Relaxed structures: FeAs2

In FeAs2, every Fe atom was replaced by Ru or Os. Each began in the structure of FeAs2, and the atoms and the lattice relaxed within its symmetry.

RuAs2 (Pnnm), held on the lattice of FeAs2, relaxed in PBEsol (VASP):
{"group": "Pnnm", "cell": {"a": 5.25, "b": 5.913, "c": 2.842}, "sites": [["As", "4g", 0.1678, 0.365, 0], ["Ru", "2a", 0, 0, 0]]}
